Crystal record: PbTa2V2O11 (R-3m)

The starting structure is a calculated one from the Open Quantum Materials Database.

VASP relaxed the cell in HSE06, with PBE PAW potentials (O, V_sv, Ta_pv, Pb_d), a 520 eV cutoff, Gaussian smearing of 0.02 eV, 25% exact exchange screened at 0.2 1/Å, and energies, forces and stresses corrected to twice the k-points along each axis by r2SCAN's change. A copy was also relaxed with r2SCAN (VASP).

Computing times, on virtual CPUs of a shared Intel Xeon server
Method | k-points | One run
HSE06 (VASP) | 2×2×2 | 5.9 min on 8 CPUs
r2SCAN (VASP) | 6×6×6 | 3.4 min on 6 CPUs
rSCAN (VASP) | 6×6×6 | 9.1 min on 2 CPUs
OFR2 (VASP) | 6×6×6 | 2 min on 6 CPUs
DD-RSH-CAM (VASP) | 3×3×3 | 11 min on 16 CPUs
One run is the wall time to compute the 16-atom cell from scratch, at fixed geometry with those k-points, plus any analysis of its bands, orbitals and charges, which differs between methods. One run of DD-RSH-CAM (VASP) leaves out the run for its permittivity. Semilocal runs correct the energies, forces and stresses of HSE06 (VASP) for a coarse k-mesh, and a single run's time leaves them out.

A machine-learned potential finds that this structure, once disturbed, distorts and gains at least 12 meV per atom. Spin-orbit coupling is left out of the properties listed below, though the crystal holds Pb. Optical values are for the mean permittivity over polarisations, from direct transitions, broadened by 0.1 eV or more, and lack excitons, local fields and phonons. They have a k-mesh of their own (8×8×8), which can leave them a few per cent off. For HSE06 they come from its own bands, often on a coarser mesh. The onset of absorption is not the band gap. In tests on known crystals, it was typically 23% too low in PBEsol and 8% too low in r2SCAN, but 9% too high with the hybrid HSE06. The HSE06 k-mesh is coarse, which can put its gap about 0.1 eV off.

The crystal is trigonal (R-3m). Its primitive cell in POSCAR format:
PbTa2V2O11
1.0
2.7756 4.8075 0
-2.7756 4.8075 0
0 -3.205 9.0578
O V Ta Pb
11 2 2 1
Direct
0.3347 0.3347 0.0041
0.6653 0.6653 0.9959
0 0 0.5
0.5 0 0.5
0 0.5 0.5
0.241 0.7574 0.2394
0.759 0.2426 0.7606
0.241 0.241 0.2394
0.759 0.759 0.7606
0.7574 0.241 0.2394
0.2426 0.759 0.7606
0.3942 0.3942 0.1827
0.6058 0.6058 0.8173
0.1293 0.1293 0.388
0.8707 0.8707 0.612
0 0 0

Method | Band gap (eV) | Formation energy (eV/atom) | Volume per atom (Å³) | Onset of strong absorption (10 per μm), in eV
HSE06 | 4.14 | −2.573 | 15.11 | 4.82
r2SCAN | 3.05 | −2.690 | 15.14 | 3.68

In HSE06 the valence edge is mainly O p; the conduction edge is mainly Ta d and V d. The hybrid DD-RSH-CAM in the program VASP disagrees on the band gap, giving 5.22 eV.

At 0 K, the machine-learned potential SevenNet-l3i5 finds it unstable, with imaginary vibration at the zone centre (down to 57i cm⁻¹).